Computed properties of RuFe3Cd4 (P4/mmm)

This crystal was built from RuFe3Al4 (P4/mmm) by replacing Al by Cd.

The geometry is from PBEsol (our DFT code, 420 eV cutoff) under symmetry constraints. Single-point runs followed with LDA (VASP). Values from the machine-learned potential PET-OMat-S and r2SCAN (VASP) follow a separate relaxation.

Computing times, on virtual CPUs of a shared AMD EPYC server
Method | k-points | One run
PBEsol (our DFT code) | 14×14×4 | 2.1 min on 1 CPU
LDA (VASP) | 14×14×4 | not given
r2SCAN (VASP) | 14×14×4 | not given
HSE06 (our DFT code) | 11×11×3 | 54 s on 16 CPUs
PET-OMat-S | n/a | under 1 s on 1 CPU
PBEsol+DMFT (w2dynamics) | 12×12×4 | not given
One run is the wall time to compute the 8-atom cell from scratch, at fixed geometry with those k-points, plus any analysis of its bands, orbitals and charges, which differs between methods. DMFT's k-points and times are for primitive cells, which can have fewer atoms, and one run covers its bands and all the iterations of its loop.

A machine-learned potential finds that this structure, once disturbed, distorts and gains at least 89 meV per atom. The density of states is a broadened average over interpolated bands, and can be 20% or more from the value at the Fermi level itself. Bulk RuFe3Cd4 was computed with parallel spins. At its relaxed geometry under PBEsol, the lower of two antiparallel starts ends within 15 meV per magnetic atom, so the true order is left open.

The crystal is tetragonal, P4/mmm (No. 123), with a = 3.281 Å, c = 11.478 Å. Its sites are Cd 2h (1/2, 1/2, 0.1232), 2h (1/2, 1/2, 0.3715); Fe 1a (0, 0, 0), 2g (0, 0, 0.2453); Ru 1b (0, 0, 1/2).

At 0 K, PBEsol finds it unstable against strain. In PBEsol it is unstable against its elements.

Property | PBEsol | PET-OMat-S | r2SCAN | LDA
Formation energy (eV/atom) | 0.449 | 0.449 | 0.415 | n/a
Spin moment per atom (μB) | 1.01 | n/a | 1.16 | 0.97
Volume per atom (Å³) | 15.44 | 16.54 | 16.55 | n/a
Density of states at E_F (states/eV per atom) | 0.83 | n/a | 0.54 | 0.91
Highest phonon at Γ (cm⁻¹) | 221 | 201 | n/a | n/a

It has no band gap in PBEsol, and the states at the Fermi level are mainly Fe d and Ru d. Local-orbital PBEsol in the program CP2K has no result, as it didn't converge within the allowed steps. Dynamical mean-field theory (PBEsol+DMFT in w2dynamics; U = 6.6 eV and J = 0.82 eV on Fe d; U = 4.7 eV and J = 0.62 eV on Ru d) describes the paramagnet at 600 K. Such results depend on U and J. The paramagnet is a metal whose carriers scatter strongly off the large moments of Fe, so no mass enhancement is given. It has unscreened d moments of up to 2.5 μB.